Relaxed structures: GeSe

Biaxial strain was applied to GeSe in the (001) plane. Positive strain is tensile. The atoms and the rest of the lattice relaxed, so that the only stress is the imposed one.

GeSe (Pnma), relaxed in BEEF-vdW (VASP):
{"group": "Pnma", "cell": {"a": 11.5, "b": 3.889, "c": 4.683}, "sites": [["Ge", "4c", 0.1307, 0.25, 0.1216], ["Se", "4c", 0.1495, 0.75, 0.4926]]}

GeSe (Pnma), relaxed in vdW-DF-cx (SIESTA):
{"group": "Pnma", "cell": {"a": 10.975, "b": 3.932, "c": 4.354}, "sites": [["Ge", "4c", 0.1198, 0.25, 0.108], ["Se", "4c", 0.1446, 0.75, 0.5074]]}

GeSe (Pnma), -0.5% biaxial strain in the (001) plane, relaxed in r2SCAN+rVV10 (our DFT code):
{"group": "Pnma", "cell": {"a": 10.912, "b": 3.781, "c": 4.568}, "sites": [["Ge", "4c", 0.1235, 0.25, 0.1175], ["Se", "4c", 0.1482, 0.75, 0.4892]]}

GeSe (Pnma), -0.5% biaxial strain in the (001) plane, relaxed in rVV10 (our DFT code):
{"group": "Pnma", "cell": {"a": 11.198, "b": 3.926, "c": 4.529}, "sites": [["Ge", "4c", 0.1253, 0.25, 0.1235], ["Se", "4c", 0.1455, 0.75, 0.5075]]}

GeSe (Pnma), -1% biaxial strain in the (001) plane, relaxed in r2SCAN+rVV10 (our DFT code):
{"group": "Pnma", "cell": {"a": 10.857, "b": 3.762, "c": 4.597}, "sites": [["Ge", "4c", 0.1224, 0.25, 0.119], ["Se", "4c", 0.1482, 0.75, 0.4888]]}

GeSe (Pnma), -1% biaxial strain in the (001) plane, relaxed in rVV10 (our DFT code):
{"group": "Pnma", "cell": {"a": 11.142, "b": 3.906, "c": 4.562}, "sites": [["Ge", "4c", 0.124, 0.25, 0.1245], ["Se", "4c", 0.1458, 0.75, 0.5058]]}

GeSe (Pnma), -1.5% biaxial strain in the (001) plane, relaxed in r2SCAN+rVV10 (our DFT code):
{"group": "Pnma", "cell": {"a": 10.802, "b": 3.743, "c": 4.626}, "sites": [["Ge", "4c", 0.1213, 0.25, 0.1205], ["Se", "4c", 0.1483, 0.75, 0.4884]]}

GeSe (Pnma), -1.5% biaxial strain in the (001) plane, relaxed in rVV10 (our DFT code):
{"group": "Pnma", "cell": {"a": 11.085, "b": 3.886, "c": 4.595}, "sites": [["Ge", "4c", 0.1228, 0.25, 0.1257], ["Se", "4c", 0.146, 0.75, 0.5043]]}

GeSe (Pnma), -1.5% biaxial strain in the (001) plane, relaxed in BEEF-vdW (VASP):
{"group": "Pnma", "cell": {"a": 11.33, "b": 3.823, "c": 4.784}, "sites": [["Ge", "4c", 0.1271, 0.25, 0.1344], ["Se", "4c", 0.1498, 0.75, 0.4985]]}

GeSe (Pnma), -1.5% biaxial strain in the (001) plane, relaxed in vdW-DF-cx (SIESTA):
{"group": "Pnma", "cell": {"a": 10.81, "b": 3.873, "c": 4.45}, "sites": [["Ge", "4c", 0.1162, 0.25, 0.1152], ["Se", "4c", 0.145, 0.75, 0.5061]]}

GeSe (Pnma), -1.5% biaxial strain in the (001) plane, other dimensions held, relaxed in r2SCAN+rVV10 (our DFT code):
{"group": "Pnma", "cell": {"a": 10.802, "b": 3.743, "c": 4.54}, "sites": [["Ge", "4c", 0.1213, 0.25, 0.1167], ["Se", "4c", 0.1477, 0.75, 0.4911]]}

GeSe (Pnma), -1.5% biaxial strain in the (001) plane, other dimensions held, relaxed in rVV10 (our DFT code):
{"group": "Pnma", "cell": {"a": 11.085, "b": 3.886, "c": 4.497}, "sites": [["Ge", "4c", 0.1231, 0.25, 0.1209], ["Se", "4c", 0.1452, 0.75, 0.5078]]}
